Relaxed structures: Ni2SiO4

In Ni2SiO4, a fraction x of the Si atoms was replaced by Sn. Every composition used one cell of 14 atoms with 2 of these sites, and the atoms and the lattice relaxed.

Ni2SiO4 (Fd-3m), spin-polarized, relaxed in TM (VASP) (doubtful):
{"group": "Fd-3m", "origin": 2, "cell": {"a": 8.037}, "sites": [["Ni", "16c", 0, 0, 0], ["O", "32e", 0.0055, 0.0055, 0.7445], ["Si", "8b", 0.125, 0.125, 0.625]]}

Ni4SnSiO8 (F-43m), spin-polarized, relaxed in PBEsol (VASP):
{"group": "F-43m", "cell": {"a": 8.272}, "sites": [["Ni", "16e", 0.1234, 0.1234, 0.3766], ["O", "16e", 0.1327, 0.1327, 0.6327], ["O", "16e", 0.1371, 0.1371, 0.1371], ["Si", "4d", 0.25, 0.25, 0.75], ["Sn", "4a", 0, 0, 0]]}

Ni4SnSiO8 (F-43m), spin-polarized, relaxed in TM (VASP):
{"group": "F-43m", "cell": {"a": 8.316}, "sites": [["Ni", "16e", 0.1233, 0.1233, 0.3767], ["O", "16e", 0.1335, 0.1335, 0.6335], ["O", "16e", 0.1362, 0.1362, 0.1362], ["Si", "4d", 0.25, 0.25, 0.75], ["Sn", "4a", 0, 0, 0]]}

Ni2SnO4 (Fd-3m), spin-polarized, relaxed in PBEsol (VASP):
{"group": "Fd-3m", "origin": 2, "cell": {"a": 8.497}, "sites": [["Ni", "16c", 0, 0, 0], ["O", "32e", 0.011, 0.011, 0.239], ["Sn", "8b", 0.125, 0.125, 0.625]]}
